Relaxed structures: W2MoS2Se4

In W2MoS2Se4, every Mo atom was replaced by Zr or Hf. Each began in the structure of W2MoS2Se4, and the atoms and the lattice relaxed within its symmetry.

W2MoS2Se4 (P3m1), unstable to distortion according to a learned potential, relaxed in r2SCAN+D3(BJ) (VASP):
{"group": "P3m1", "cell": {"a": 3.253, "c": 19.828}, "sites": [["Mo", "1a", 0, 0, 0.6547], ["S", "1b", "1/3", "2/3", 0.0806], ["S", "1b", "1/3", "2/3", 0.9259], ["Se", "1a", 0, 0, 0.2389], ["Se", "1a", 0, 0, 0.4086], ["Se", "1b", "1/3", "2/3", 0.5702], ["Se", "1b", "1/3", "2/3", 0.7391], ["W", "1a", 0, 0, 0.0033], ["W", "1b", "1/3", "2/3", 0.3237]]}

W2MoS2Se4 (P3m1), unstable to distortion according to a learned potential, relaxed in rev-vdW-DF2 (VASP):
{"group": "P3m1", "cell": {"a": 3.254, "c": 19.868}, "sites": [["Mo", "1a", 0, 0, 0.6544], ["S", "1b", "1/3", "2/3", 0.0816], ["S", "1b", "1/3", "2/3", 0.9257], ["Se", "1a", 0, 0, 0.2378], ["Se", "1a", 0, 0, 0.4095], ["Se", "1b", "1/3", "2/3", 0.5691], ["Se", "1b", "1/3", "2/3", 0.7396], ["W", "1a", 0, 0, 0.0036], ["W", "1b", "1/3", "2/3", 0.3237]]}

W2ZrS2Se4 (P3m1), unstable to distortion according to a learned potential, relaxed in rev-vdW-DF2 (VASP):
{"group": "P3m1", "cell": {"a": 3.362, "c": 19.718}, "sites": [["S", "1b", "1/3", "2/3", 0.081], ["S", "1b", "1/3", "2/3", 0.9274], ["Se", "1a", 0, 0, 0.2374], ["Se", "1a", 0, 0, 0.4062], ["Se", "1b", "1/3", "2/3", 0.5645], ["Se", "1b", "1/3", "2/3", 0.7469], ["W", "1a", 0, 0, 0.0041], ["W", "1b", "1/3", "2/3", 0.3218], ["Zr", "1a", 0, 0, 0.6558]]}

W2HfS2Se4 (P3m1), unstable to distortion according to a learned potential, relaxed in rev-vdW-DF2 (VASP):
{"group": "P3m1", "cell": {"a": 3.358, "c": 19.706}, "sites": [["Hf", "1a", 0, 0, 0.6557], ["S", "1b", "1/3", "2/3", 0.081], ["S", "1b", "1/3", "2/3", 0.9271], ["Se", "1a", 0, 0, 0.2375], ["Se", "1a", 0, 0, 0.4066], ["Se", "1b", "1/3", "2/3", 0.5657], ["Se", "1b", "1/3", "2/3", 0.7455], ["W", "1a", 0, 0, 0.004], ["W", "1b", "1/3", "2/3", 0.322]]}
